Computed properties of NiPd3Al4Pb4 (P-43m)

This crystal was built from NiAlGe (F-43m) by replacing Ge by Pb, then replacing 75% of the Ni by Pd in an ordered pattern.

Method
r2SCAN: meta-GGA DFT (VASP), gave the structure
PET-OMat-S: machine-learned potential, relaxed for itself

Computing times, on virtual CPUs of a shared AMD EPYC server
Method | k-points | One run
r2SCAN (VASP) | 6×6×6 | 3.3 min on 6 CPUs
PET-OMat-S | n/a | under 1 s on 1 CPU
One run is the wall time to compute the 12-atom cell from scratch, at fixed geometry with those k-points, plus any analysis of its bands, orbitals and charges, which differs between methods.

The properties listed below are for a state with no moment on Ni. The density of states is a broadened average over interpolated bands, and can be 20% or more from the value at the Fermi level itself.

Structure
The crystal is cubic (P-43m). Its primitive cell in POSCAR format:
NiPd3Al4Pb4
1.0
-6.2661 0 0
0 0 6.2661
0 6.2661 0
Al Pd Ni Pb
4 3 1 4
Direct
0.2508 0.7508 0.7508
0.2508 0.2492 0.2492
0.7492 0.7508 0.2492
0.7492 0.2492 0.7508
0 0 0
0.5 0 0.5
0.5 0.5 0
0 0.5 0.5
0.7607 0.2607 0.2607
0.7607 0.7393 0.7393
0.2393 0.2607 0.7393
0.2393 0.7393 0.2607

Stability
At 0 K, PET-OMat-S finds no imaginary vibration at the zone centre.

Properties
Formation energy (eV/atom): r2SCAN gives −0.234, PET-OMat-S gives −0.209
Volume per atom (Å³): r2SCAN gives 20.50, PET-OMat-S gives 21.01
Bulk modulus (GPa): PET-OMat-S gives 86
Density of states within 0.4 eV of E_F (states/eV per atom): r2SCAN gives 0.32

It has no band gap in r2SCAN. The force field EAM disagrees on the volume per atom, giving 23.11 Å³.